Relaxed structures: W4Cr

Biaxial strain was applied to W4Cr in the (11-20) plane. Positive strain is tensile. Indices refer to the conventional cell of the ordered crystal (R-3m). On the cubic axes of the simpler crystal in which Cr and W aren't told apart, (11-20) is of the type {110}. The atoms and the rest of the lattice relaxed, so that the only stress is the imposed one.

W4Cr (R-3m), relaxed in PBEsol (VASP):
{"group": "R-3m", "cell": {"a": 4.388, "c": 13.42}, "sites": [["Cr", "3a", 0, 0, 0], ["W", "6c", 0, 0, 0.1993], ["W", "6c", 0, 0, 0.3986]]}

W4Cr (R-3m), relaxed in r2SCAN (VASP):
{"group": "R-3m", "cell": {"a": 4.39, "c": 13.421}, "sites": [["Cr", "3a", 0, 0, 0], ["W", "6c", 0, 0, 0.1994], ["W", "6c", 0, 0, 0.3986]]}

W4Cr (R-3m), -1% biaxial strain in the (11-20) plane, relaxed in PBE (GPAW):
{"group": "C2/m", "cell": {"a": 7.592, "b": 4.465, "c": 5.135, "beta": 119.53}, "sites": [["Cr", "2a", 0, 0, 0], ["W", "4i", 0.1019, 0.5, 0.8042], ["W", "4i", 0.1991, 0, 0.5974]]}

W4Cr (R-3m), -1% biaxial strain in the (11-20) plane, relaxed in PBEsol (VASP):
{"group": "C2/m", "cell": {"a": 7.525, "b": 4.427, "c": 5.089, "beta": 119.53}, "sites": [["Cr", "2a", 0, 0, 0], ["W", "4i", 0.102, 0.5, 0.8044], ["W", "4i", 0.199, 0, 0.5971]]}

W4Cr (R-3m), -1% biaxial strain in the (11-20) plane, relaxed in r2SCAN (VASP):
{"group": "C2/m", "cell": {"a": 7.528, "b": 4.428, "c": 5.09, "beta": 119.54}, "sites": [["Cr", "2a", 0, 0, 0], ["W", "4i", 0.1019, 0.5, 0.8044], ["W", "4i", 0.1991, 0, 0.5973]]}

W4Cr (R-3m), -2% biaxial strain in the (11-20) plane, relaxed in PBE (GPAW):
{"group": "C2/m", "cell": {"a": 7.516, "b": 4.503, "c": 5.083, "beta": 119.53}, "sites": [["Cr", "2a", 0, 0, 0], ["W", "4i", 0.1024, 0.5, 0.8044], ["W", "4i", 0.1988, 0, 0.5965]]}

W4Cr (R-3m), -2% biaxial strain in the (11-20) plane, relaxed in PBEsol (VASP):
{"group": "C2/m", "cell": {"a": 7.449, "b": 4.465, "c": 5.038, "beta": 119.53}, "sites": [["Cr", "2a", 0, 0, 0], ["W", "4i", 0.1025, 0.5, 0.8046], ["W", "4i", 0.1987, 0, 0.5962]]}

W4Cr (R-3m), -2% biaxial strain in the (11-20) plane, relaxed in r2SCAN (VASP):
{"group": "C2/m", "cell": {"a": 7.452, "b": 4.467, "c": 5.039, "beta": 119.54}, "sites": [["Cr", "2a", 0, 0, 0], ["W", "4i", 0.1024, 0.5, 0.8046], ["W", "4i", 0.1988, 0, 0.5965]]}

W4Cr (R-3m), -3% biaxial strain in the (11-20) plane, relaxed in PBE (GPAW):
{"group": "C2/m", "cell": {"a": 7.439, "b": 4.541, "c": 5.031, "beta": 119.53}, "sites": [["Cr", "2a", 0, 0, 0], ["W", "4i", 0.103, 0.5, 0.8047], ["W", "4i", 0.1986, 0, 0.5956]]}

W4Cr (R-3m), -3% biaxial strain in the (11-20) plane, relaxed in PBEsol (VASP):
{"group": "C2/m", "cell": {"a": 7.373, "b": 4.503, "c": 4.987, "beta": 119.53}, "sites": [["Cr", "2a", 0, 0, 0], ["W", "4i", 0.1031, 0.5, 0.8049], ["W", "4i", 0.1985, 0, 0.5953]]}

W4Cr (R-3m), -3% biaxial strain in the (11-20) plane, relaxed in r2SCAN (VASP):
{"group": "C2/m", "cell": {"a": 7.376, "b": 4.505, "c": 4.987, "beta": 119.54}, "sites": [["Cr", "2a", 0, 0, 0], ["W", "4i", 0.1029, 0.5, 0.8048], ["W", "4i", 0.1986, 0, 0.5957]]}

W4Cr (R-3m), -3% biaxial strain in the (11-20) plane, other dimensions held, relaxed in PBE (GPAW):
{"group": "C2/m", "cell": {"a": 7.439, "b": 4.428, "c": 5.031, "beta": 119.53}, "sites": [["Cr", "2a", 0, 0, 0], ["W", "4i", 0.1024, 0.5, 0.8049], ["W", "4i", 0.1987, 0, 0.5961]]}

W4Cr (R-3m), -3% biaxial strain in the (11-20) plane, other dimensions held, relaxed in PBEsol (VASP):
{"group": "C2/m", "cell": {"a": 7.373, "b": 4.388, "c": 4.987, "beta": 119.53}, "sites": [["Cr", "2a", 0, 0, 0], ["W", "4i", 0.1025, 0.5, 0.805], ["W", "4i", 0.1986, 0, 0.5958]]}

W4Cr (R-3m), -3% biaxial strain in the (11-20) plane, other dimensions held, relaxed in r2SCAN (VASP):
{"group": "C2/m", "cell": {"a": 7.376, "b": 4.39, "c": 4.987, "beta": 119.54}, "sites": [["Cr", "2a", 0, 0, 0], ["W", "4i", 0.1024, 0.5, 0.805], ["W", "4i", 0.1987, 0, 0.5961]]}
